Relaxed structures: Ge2SbPO

Biaxial strain was applied to Ge2SbPO in the (100) plane. Positive strain is tensile. Indices refer to the conventional cell of the ordered crystal (Cm). The atoms and the rest of the lattice relaxed, so that the only stress is the imposed one.

Ge2SbPO (Cm), relaxed in PBEsol (GPAW):
{"group": "Cm", "cell": {"a": 6.311, "b": 11.082, "c": 12.456, "beta": 90.75}, "sites": [["Ge", "4b", 0.1558, 0.142, 0.6445], ["Ge", "4b", 0.1692, 0.1467, 0.1155], ["Ge", "4b", 0.3368, 0.3629, 0.3745], ["Ge", "4b", 0.3398, 0.3496, 0.8834], ["O", "2a", 0.2194, 0.5, 0.3175], ["O", "2a", 0.2469, 0, 0.0595], ["O", "2a", 0.2522, 0.5, 0.8377], ["O", "2a", 0.281, 0, 0.6053], ["P", "4b", 0.198, 0.1594, 0.8333], ["P", "4b", 0.3033, 0.3406, 0.0716], ["Sb", "4b", 0.2483, 0.1368, 0.3263], ["Sb", "4b", 0.249, 0.365, 0.5838]]}

Ge2SbPO (Cm), -0.75% biaxial strain in the (100) plane, relaxed in PBEsol (GPAW):
{"group": "Cm", "cell": {"a": 6.337, "b": 10.999, "c": 12.362, "beta": 90.8}, "sites": [["Ge", "4b", 0.1548, 0.1419, 0.6439], ["Ge", "4b", 0.1698, 0.1472, 0.1158], ["Ge", "4b", 0.3366, 0.3629, 0.3743], ["Ge", "4b", 0.3405, 0.3492, 0.8833], ["O", "2a", 0.2185, 0.5, 0.3158], ["O", "2a", 0.2488, 0, 0.059], ["O", "2a", 0.2518, 0.5, 0.8363], ["O", "2a", 0.2803, 0, 0.6024], ["P", "4b", 0.1979, 0.1578, 0.8338], ["P", "4b", 0.3049, 0.3421, 0.0726], ["Sb", "4b", 0.2469, 0.1364, 0.3277], ["Sb", "4b", 0.2489, 0.3652, 0.5845]]}

Ge2SbPO (Cm), -1.5% biaxial strain in the (100) plane, relaxed in PBEsol (GPAW):
{"group": "Cm", "cell": {"a": 6.361, "b": 10.916, "c": 12.268, "beta": 90.88}, "sites": [["Ge", "4b", 0.1589, 0.1513, 0.1168], ["Ge", "4b", 0.1628, 0.137, 0.626], ["Ge", "4b", 0.3295, 0.3523, 0.8837], ["Ge", "4b", 0.3472, 0.3583, 0.3566], ["O", "2a", 0.2213, 0.5, 0.4004], ["O", "2a", 0.2489, 0, 0.1649], ["O", "2a", 0.2492, 0.5, 0.9414], ["O", "2a", 0.2815, 0, 0.6862], ["P", "4b", 0.1937, 0.1564, 0.9264], ["P", "4b", 0.3022, 0.3438, 0.1656], ["Sb", "4b", 0.2519, 0.1346, 0.415], ["Sb", "4b", 0.2535, 0.3639, 0.6707]]}

Ge2SbPO (Cm), -2.25% biaxial strain in the (100) plane, relaxed in PBEsol (GPAW):
{"group": "Cm", "cell": {"a": 6.384, "b": 10.833, "c": 12.175, "beta": 90.96}, "sites": [["Ge", "4b", 0.1583, 0.1518, 0.1169], ["Ge", "4b", 0.1621, 0.1368, 0.6263], ["Ge", "4b", 0.3286, 0.3518, 0.8832], ["Ge", "4b", 0.3492, 0.3585, 0.3571], ["O", "2a", 0.2229, 0.5, 0.4031], ["O", "2a", 0.2469, 0.5, 0.9417], ["O", "2a", 0.2498, 0, 0.1662], ["O", "2a", 0.2817, 0, 0.6882], ["P", "4b", 0.1921, 0.155, 0.9254], ["P", "4b", 0.3024, 0.3455, 0.165], ["Sb", "4b", 0.2528, 0.1345, 0.4146], ["Sb", "4b", 0.2538, 0.3642, 0.6691]]}

Ge2SbPO (Cm), -2.25% biaxial strain in the (100) plane, other dimensions held, relaxed in PBEsol (GPAW):
{"group": "Cm", "cell": {"a": 6.313, "b": 10.833, "c": 12.175, "beta": 90.74}, "sites": [["Ge", "4b", 0.1595, 0.1513, 0.1168], ["Ge", "4b", 0.1621, 0.1366, 0.6258], ["Ge", "4b", 0.3283, 0.3522, 0.8832], ["Ge", "4b", 0.3489, 0.3588, 0.3569], ["O", "2a", 0.2214, 0.5, 0.4041], ["O", "2a", 0.2441, 0.5, 0.9419], ["O", "2a", 0.253, 0, 0.1664], ["O", "2a", 0.2819, 0, 0.6884], ["P", "4b", 0.1954, 0.1542, 0.9252], ["P", "4b", 0.2996, 0.3463, 0.165], ["Sb", "4b", 0.2499, 0.3644, 0.6695], ["Sb", "4b", 0.2562, 0.1343, 0.4144]]}
